Relaxed structures: Ta2CrV2N5

The amount of C in Ta2CrV2N5 was varied, by putting it in place of one N atom (site 4 of 5) in cells of 30 and 10 atoms. In each cell the atoms and the lattice relaxed.

Ta2CrV2N5 (P3m1), relaxed in PBEsol (VASP):
{"group": "P3m1", "cell": {"a": 2.815, "c": 13.511}, "sites": [["Cr", "1a", 0, 0, 0.1043], ["N", "1c", "2/3", "1/3", 0.0119], ["N", "1c", "2/3", "1/3", 0.1991], ["N", "1c", "2/3", "1/3", 0.389], ["N", "1c", "2/3", "1/3", 0.6051], ["N", "1c", "2/3", "1/3", 0.7967], ["Ta", "1a", 0, 0, 0.4967], ["Ta", "1a", 0, 0, 0.9042], ["V", "1a", 0, 0, 0.2924], ["V", "1a", 0, 0, 0.7006]]}

C substituting for N (site 4 of 5) in Ta2CrV2N5 (P3m1), 6.67% C, relaxed in PBEsol (VASP):
{"group": "P31m", "cell": {"a": 4.881, "c": 13.53}, "sites": [["C", "1a", 0, 0, 0.3939], ["Cr", "3c", 0, 0.3333, 0.8957], ["N", "1a", 0, 0, 0.2026], ["N", "1a", 0, 0, 0.6116], ["N", "1a", 0, 0, 0.8011], ["N", "1a", 0, 0, 0.9878], ["N", "2b", "1/3", "2/3", 0.2021], ["N", "2b", "1/3", "2/3", 0.3948], ["N", "2b", "1/3", "2/3", 0.6124], ["N", "2b", "1/3", "2/3", 0.8012], ["N", "2b", "1/3", "2/3", 0.9879], ["Ta", "3c", 0, 0.3333, 0.0961], ["Ta", "3c", 0, 0.3337, 0.503], ["V", "3c", 0, 0.3334, 0.7077], ["V", "3c", 0, 0.3342, 0.2996]]}

C substituting for N (site 4 of 5) in Ta2CrV2N5 (P3m1), 20% C, relaxed in PBEsol (VASP):
10
Lattice="2.8299 0 0 -1.4149 2.4507 0 0 0 13.5283" pbc="T T T"
N 1.415 0.817 0.165
Cr 0 0 1.409
N 1.415 0.817 2.686
V 0 0 3.952
N 1.415 0.817 5.233
Ta 0 0 6.727
C 1.415 0.817 8.198
V 0 0 9.464
N 1.415 0.817 10.815
Ta 0 0 12.228
